MoFeCu2 (Pmmm)

This crystal was derived from MoFePt2 (Pmmm; itself made from PtMn by substitution) by replacing Pt by Cu.

VASP relaxed the cell in PBEsol, with PBE PAW potentials (Fe, Cu, Mo_sv), a 500 eV cutoff, Gaussian smearing of 0.1 eV. A copy was also relaxed with the machine-learned potential MACE-MPA-0.

Computing times, on virtual CPUs of a shared Intel Xeon server
Method | k-points | One run
PBEsol (VASP) | 14×10×4 | 4.3 min on 8 CPUs
rSCAN (VASP) | 14×10×4 | 6.6 min on 16 CPUs
MACE-MPA-0 | n/a | under 1 s on 1 CPU
One run is the wall time to compute the 8-atom cell from scratch, at fixed geometry with those k-points, plus any analysis of its bands, orbitals and charges, which differs between methods.

The density of states is a broadened average over interpolated bands, and can be 20% or more from the value at the Fermi level itself. Bulk MoFeCu2 was computed with one antiparallel order, which can lower its symmetry. At its relaxed geometry under PBEsol, the parallel order ends within 15 meV per magnetic atom, so the true order is left open.

The crystal is orthorhombic (Pmmm). Its 8-atom cell in JSON:
{"lattice_angstrom": [[2.506, 0.0, 0.0], [0.0, 3.9961, 0.0], [0.0, 0.0, 9.7885]], "species": ["Fe", "Fe", "Mo", "Mo", "Cu", "Cu", "Cu", "Cu"], "fractional": [[0.0, 0.0, 0.0], [0.0, 0.0, 0.5], [0.0, 0.0, 0.25], [0.0, 0.0, 0.75], [0.5, 0.5, 0.1219], [0.5, 0.5, 0.3781], [0.5, 0.5, 0.6219], [0.5, 0.5, 0.8781]]}

Method | Formation energy (eV/atom) | Volume per atom (Å³) | Bulk modulus (GPa) | Density of states within 0.4 eV of E_F (states/eV per atom)
PBEsol | 0.253 | 12.25 | n/a | 0.78
MACE-MPA-0 | 0.256 | 12.94 | 185 | n/a

It has no band gap in PBEsol, and the states at the Fermi level are mainly Fe d and Mo d.

At 0 K, MACE-MPA-0 finds no imaginary vibration in a supercell of 64 atoms. In PBEsol it is unstable against its elements.